Relaxed structures: BaYAgSSe2

One point defect at a time was put into BaYAgSSe2: Y-on-Ag antisite; Y-on-Ba antisite. The perfect cell has 36 atoms. Its lattice was held, and the atoms relaxed.

A neutral Y-on-Ag antisite in BaYAgSSe2 (Cmcm), 36-atom cell, spin-polarized, relaxed in r2SCAN:
{"group": "Amm2", "cell": {"a": 10.495, "b": 12.724, "c": 14.06}, "sites": [["Ag", "2b", 0.5, 0, 0.8615], ["Ag", "4d", 0, 0.1671, 0.3036], ["Ag", "4e", 0.5, 0.1633, 0.3604], ["Ba", "2a", 0, 0, 0.0888], ["Ba", "2b", 0.5, 0, 0.5922], ["Ba", "4d", 0, 0.1653, 0.5715], ["Ba", "4e", 0.5, 0.1665, 0.0896], ["S", "2a", 0, 0, 0.4027], ["S", "2b", 0.5, 0, 0.2572], ["S", "4d", 0, 0.1739, 0.9118], ["S", "4e", 0.5, 0.168, 0.7603], ["Se", "4c", 0.1993, 0, 0.6957], ["Se", "4c", 0.292, 0, 0.9656], ["Se", "8f", 0.2006, 0.1664, 0.1936], ["Se", "8f", 0.3013, 0.1636, 0.4724], ["Y", "2a", 0, 0, 0.8187], ["Y", "4c", 0.2511, 0, 0.3324], ["Y", "8f", 0.2564, 0.175, 0.8332]]}

A neutral Y-on-Ag antisite in BaYAgSSe2 (Cmcm), 36-atom cell, spin-polarized, relaxed in PBEsol:
{"group": "Amm2", "cell": {"a": 10.336, "b": 12.51, "c": 13.81}, "sites": [["Ag", "2b", 0.5, 0, 0.8608], ["Ag", "4d", 0, 0.1664, 0.3037], ["Ag", "4e", 0.5, 0.1635, 0.3605], ["Ba", "2a", 0, 0, 0.0887], ["Ba", "2b", 0.5, 0, 0.5913], ["Ba", "4d", 0, 0.1653, 0.5726], ["Ba", "4e", 0.5, 0.1661, 0.0888], ["S", "2a", 0, 0, 0.4042], ["S", "2b", 0.5, 0, 0.2565], ["S", "4d", 0, 0.1744, 0.9122], ["S", "4e", 0.5, 0.1682, 0.759], ["Se", "4c", 0.2004, 0, 0.6947], ["Se", "4c", 0.292, 0, 0.9671], ["Se", "8f", 0.2001, 0.1666, 0.191], ["Se", "8f", 0.3017, 0.1631, 0.4752], ["Y", "2a", 0, 0, 0.8182], ["Y", "4c", 0.2509, 0, 0.3319], ["Y", "8f", 0.2574, 0.1769, 0.8337]]}

A neutral Y-on-Ba antisite in BaYAgSSe2 (Cmcm), 36-atom cell, relaxed in r2SCAN:
{"group": "Amm2", "cell": {"a": 10.495, "b": 12.724, "c": 14.06}, "sites": [["Ag", "2a", 0, 0, 0.8047], ["Ag", "2b", 0.5, 0, 0.8622], ["Ag", "4d", 0, 0.1754, 0.3153], ["Ag", "4e", 0.5, 0.165, 0.3583], ["Ba", "2b", 0.5, 0, 0.5889], ["Ba", "4d", 0, 0.1666, 0.5759], ["Ba", "4e", 0.5, 0.1671, 0.0897], ["S", "2a", 0, 0, 0.4067], ["S", "2b", 0.5, 0, 0.2571], ["S", "4d", 0, 0.1555, 0.919], ["S", "4e", 0.5, 0.1665, 0.7604], ["Se", "4c", 0.2006, 0, 0.6959], ["Se", "4c", 0.2956, 0, 0.9723], ["Se", "8f", 0.1855, 0.1582, 0.1892], ["Se", "8f", 0.2995, 0.1668, 0.4688], ["Y", "2a", 0, 0, 0.0794], ["Y", "4c", 0.2471, 0, 0.3305], ["Y", "8f", 0.2493, 0.1662, 0.8336]]}

A neutral Y-on-Ba antisite in BaYAgSSe2 (Cmcm), 36-atom cell, relaxed in PBEsol:
{"group": "Amm2", "cell": {"a": 10.336, "b": 12.51, "c": 13.81}, "sites": [["Ag", "2a", 0, 0, 0.8055], ["Ag", "2b", 0.5, 0, 0.8622], ["Ag", "4d", 0, 0.1741, 0.3145], ["Ag", "4e", 0.5, 0.1655, 0.3583], ["Ba", "2b", 0.5, 0, 0.5888], ["Ba", "4d", 0, 0.1664, 0.5763], ["Ba", "4e", 0.5, 0.167, 0.0892], ["S", "2a", 0, 0, 0.408], ["S", "2b", 0.5, 0, 0.2566], ["S", "4d", 0, 0.1565, 0.919], ["S", "4e", 0.5, 0.1664, 0.7596], ["Se", "4c", 0.2, 0, 0.6936], ["Se", "4c", 0.2952, 0, 0.9745], ["Se", "8f", 0.1855, 0.158, 0.1869], ["Se", "8f", 0.2999, 0.1667, 0.4715], ["Y", "2a", 0, 0, 0.08], ["Y", "4c", 0.2477, 0, 0.3312], ["Y", "8f", 0.249, 0.1666, 0.8332]]}
